Relaxed structures: FeCo4Ni7

Films of FeCo4Ni7 with (001) faces were cut to different thicknesses. Each has the bulk's composition, and bare surfaces. Indices refer to the conventional cell of the ordered crystal (P-1). The in-plane lattice was held at the bulk's, and all atoms relaxed.

FeCo4Ni7 (P-1), spin-polarized, relaxed in PBEsol:
{"group": "P-1", "cell": {"a": 4.227, "b": 4.945, "c": 6.454, "alpha": 79.02, "beta": 71.78, "gamma": 89.94}, "sites": [["Co", "2i", 0.0038, 0.1684, 0.3347], ["Co", "2i", 0.4979, 0.5838, 0.6655], ["Fe", "1a", 0, 0, 0], ["Ni", "1c", 0, 0.5, 0], ["Ni", "2i", 0.001, 0.3334, 0.6667], ["Ni", "2i", 0.4977, 0.2512, 0.9999], ["Ni", "2i", 0.4989, 0.0831, 0.6651]]}

The (001) surface of FeCo4Ni7 (P-1), 6.0 Å film, spin-polarized, relaxed in r2SCAN:
12
Lattice="5.0035 0.0079 0 -0.0011 4.2336 0 0 0 17.0232" pbc="T T F"
Ni 1.252 0.74 6.514
Co 0.007 2.858 6.512
Ni 2.499 2.862 6.519
Co 3.735 0.75 6.569
Ni 2.491 0.103 8.513
Ni 4.984 0.096 8.511
Fe 1.235 2.212 8.512
Ni 3.737 2.216 8.512
Co 2.464 1.567 10.512
Ni 4.975 1.57 10.505
Ni 1.219 3.685 10.509
Co 3.739 3.682 10.455

The (001) surface of FeCo4Ni7 (P-1), 6.0 Å film, spin-polarized, relaxed in PBEsol:
12
Lattice="4.9448 0.002 0 -0.0061 4.2271 0 0 0 17.0232" pbc="T T F"
Ni 1.226 0.778 6.516
Co -0.003 2.886 6.547
Ni 2.458 2.886 6.532
Co 3.685 0.776 6.568
Ni 2.457 0.1 8.521
Ni 4.93 0.09 8.502
Fe 1.218 2.208 8.512
Ni 3.691 2.209 8.512
Co 2.439 1.529 10.476
Ni 4.923 1.531 10.492
Ni 1.21 3.637 10.508
Co 3.697 3.641 10.456

The (001) surface of FeCo4Ni7 (P-1), 12.0 Å film, spin-polarized, relaxed in r2SCAN:
24
Lattice="5.0035 0.0079 0 -0.0011 4.2336 0 0 0 23.0296" pbc="T T F"
Ni 1.247 0.675 6.493
Co 3.729 0.695 6.541
Co -0.001 2.797 6.485
Ni 2.492 2.805 6.488
Ni 2.492 0.042 8.474
Ni 4.977 0.025 8.491
Fe 1.23 2.142 8.464
Ni 3.737 2.149 8.481
Co 2.493 1.507 10.534
Ni 4.98 1.521 10.5
Ni 1.232 3.624 10.508
Co 3.733 3.634 10.508
Co 1.214 0.897 12.496
Ni 3.731 0.89 12.529
Ni 2.474 3.014 12.521
Co 4.977 3.011 12.522
Ni 4.974 0.263 14.549
Ni 3.734 2.387 14.539
Fe 2.477 0.262 14.566
Ni 1.215 2.362 14.555
Ni 2.461 1.729 16.536
Co 4.982 1.717 16.488
Ni 1.215 3.833 16.541
Co 3.707 3.841 16.545

The (001) surface of FeCo4Ni7 (P-1), 12.0 Å film, spin-polarized, relaxed in PBEsol:
24
Lattice="4.9448 0.002 0 -0.0061 4.2271 0 0 0 23.0296" pbc="T T F"
Ni 1.225 0.782 6.52
Co -0.003 2.887 6.549
Ni 2.455 2.893 6.525
Co 3.687 0.786 6.57
Ni 2.46 0.109 8.519
Ni 4.928 0.093 8.509
Fe 1.218 2.211 8.489
Ni 3.689 2.215 8.505
Co 2.465 1.516 10.529
Ni 4.924 1.541 10.511
Ni 1.215 3.639 10.523
Co 3.682 3.637 10.52
Co 1.196 0.879 12.501
Ni 3.682 0.856 12.518
Ni 2.44 2.983 12.507
Co 4.918 2.988 12.51
Fe 2.443 0.185 14.54
Ni 4.917 0.182 14.525
Ni 1.201 2.286 14.511
Ni 3.678 2.304 14.52
Ni 2.436 1.614 16.51
Co 4.919 1.611 16.46
Ni 1.2 3.729 16.505
Co 3.659 3.735 16.48

The (001) surface of FeCo4Ni7 (P-1), 18.0 Å film, spin-polarized, relaxed in r2SCAN:
36
Lattice="5.0035 0.0079 0 -0.0011 4.2336 0 0 0 29.0361" pbc="T T F"
Ni 1.239 0.618 6.477
Co 3.722 0.637 6.528
Ni 2.487 2.745 6.473
Co 5 2.746 6.473
Fe 1.227 2.082 8.447
Ni 3.733 2.09 8.461
Ni 2.486 4.216 8.46
Ni 4.973 4.199 8.473
Co 2.49 1.446 10.508
Ni 4.976 1.461 10.478
Ni 1.23 3.562 10.493
Co 3.73 3.572 10.489
Co 1.213 0.839 12.478
Ni 3.729 0.829 12.501
Ni 2.472 2.951 12.501
Co 4.971 2.955 12.497
Fe 2.472 0.191 14.518
Ni 4.974 0.195 14.518
Ni 1.204 2.296 14.527
Ni 3.739 2.32 14.509
Ni 2.471 1.665 16.535
Co 4.976 1.669 16.539
Ni 1.214 3.787 16.535
Co 3.73 3.777 16.558
Co 1.213 1.044 18.547
Ni 3.713 1.054 18.543
Co 2.453 3.17 18.528
Ni 4.971 3.163 18.558
Ni 2.457 0.4 20.576
Ni 4.973 0.425 20.563
Ni 1.21 2.526 20.576
Fe 3.716 2.534 20.589
Co 1.221 3.979 22.508
Ni 2.456 1.871 22.563
Co 4.946 1.878 22.563
Ni 3.704 3.998 22.559

The (001) surface of FeCo4Ni7 (P-1), 18.0 Å film, spin-polarized, relaxed in PBEsol:
36
Lattice="4.9448 0.002 0 -0.0061 4.2271 0 0 0 29.0361" pbc="T T F"
Ni 1.227 0.78 6.515
Co -0.001 2.886 6.543
Ni 2.456 2.892 6.52
Co 3.687 0.784 6.564
Ni 2.461 0.108 8.515
Ni 4.929 0.091 8.505
Fe 1.22 2.209 8.486
Ni 3.691 2.214 8.499
Co 2.465 1.516 10.524
Ni 4.924 1.541 10.507
Ni 1.216 3.639 10.523
Co 3.682 3.637 10.518
Co 1.2 0.879 12.504
Ni 3.683 0.857 12.512
Ni 2.442 2.982 12.508
Co 4.917 2.986 12.51
Fe 2.443 0.188 14.518
Ni 4.915 0.189 14.518
Ni 1.198 2.291 14.519
Ni 3.682 2.312 14.517
Ni 2.438 1.621 16.528
Co 4.907 1.619 16.526
Ni 1.196 3.746 16.524
Co 3.679 3.724 16.532
Co 1.197 0.966 18.518
Ni 3.664 0.964 18.513
Co 2.415 3.087 18.512
Ni 4.901 3.064 18.529
Ni 2.425 0.268 20.521
Ni 4.902 0.287 20.531
Ni 1.189 2.389 20.537
Fe 3.66 2.394 20.55
Ni 2.423 1.711 22.516
Co 4.881 1.717 22.493
Co 1.193 3.819 22.472
Ni 3.653 3.823 22.521
